Relaxed structures: Nb3CN2

In Nb3CN2, one Nb atom in 12 (next to 3 C and 3 N) was replaced by Mo, Hf or W. All runs used one cell of 24 atoms, in which the atoms and the lattice relaxed.

Mo substituting for Nb (next to 3 C and 3 N) in Nb3CN2 (P-6m2), 1 in 12, relaxed in PBEsol (Quantum ESPRESSO):
{"group": "P3m1", "cell": {"a": 5.907, "c": 8.534}, "sites": [["C", "1c", "2/3", "1/3", 0.0002], ["C", "3d", 0.1652, 0.3303, 0.9973], ["Mo", "1a", 0, 0, 0.8349], ["N", "1c", "2/3", "1/3", 0.3362], ["N", "1c", "2/3", "1/3", 0.6628], ["N", "3d", 0.1659, 0.3319, 0.3369], ["N", "3d", 0.166, 0.3319, 0.6655], ["Nb", "1a", 0, 0, 0.1652], ["Nb", "1a", 0, 0, 0.5011], ["Nb", "3d", 0.0002, 0.5001, 0.8342], ["Nb", "3d", 0.5004, 0.0008, 0.5002], ["Nb", "3d", 0.5006, 0.0012, 0.1658]]}

Hf substituting for Nb (next to 3 C and 3 N) in Nb3CN2 (P-6m2), 1 in 12, relaxed in PBEsol (Quantum ESPRESSO):
{"group": "P3m1", "cell": {"a": 5.949, "c": 8.553}, "sites": [["C", "1c", "2/3", "1/3", 0.9991], ["C", "3d", 0.1689, 0.3378, 0.0032], ["Hf", "1a", 0, 0, 0.832], ["N", "1c", "2/3", "1/3", 0.3381], ["N", "1c", "2/3", "1/3", 0.6643], ["N", "3d", 0.1673, 0.3346, 0.3367], ["N", "3d", 0.1677, 0.3353, 0.6603], ["Nb", "1a", 0, 0, 0.1661], ["Nb", "1a", 0, 0, 0.4984], ["Nb", "3d", 0.0006, 0.5003, 0.835], ["Nb", "3d", 0.0009, 0.5005, 0.4999], ["Nb", "3d", 0.0012, 0.5006, 0.1657]]}

W substituting for Nb (next to 3 C and 3 N) in Nb3CN2 (P-6m2), 1 in 12, relaxed in PBEsol (Quantum ESPRESSO):
{"group": "P3m1", "cell": {"a": 5.907, "c": 8.54}, "sites": [["C", "1c", "2/3", "1/3", 0.0004], ["C", "3d", 0.1647, 0.3293, 0.9971], ["N", "1c", "2/3", "1/3", 0.3362], ["N", "1c", "2/3", "1/3", 0.6626], ["N", "3d", 0.1649, 0.3298, 0.6659], ["N", "3d", 0.1662, 0.3323, 0.3368], ["Nb", "1a", 0, 0, 0.1656], ["Nb", "1a", 0, 0, 0.5004], ["Nb", "3d", 0.5004, 0.0008, 0.8341], ["Nb", "3d", 0.5004, 0.0009, 0.5001], ["Nb", "3d", 0.5005, 0.001, 0.1657], ["W", "1a", 0, 0, 0.8356]]}
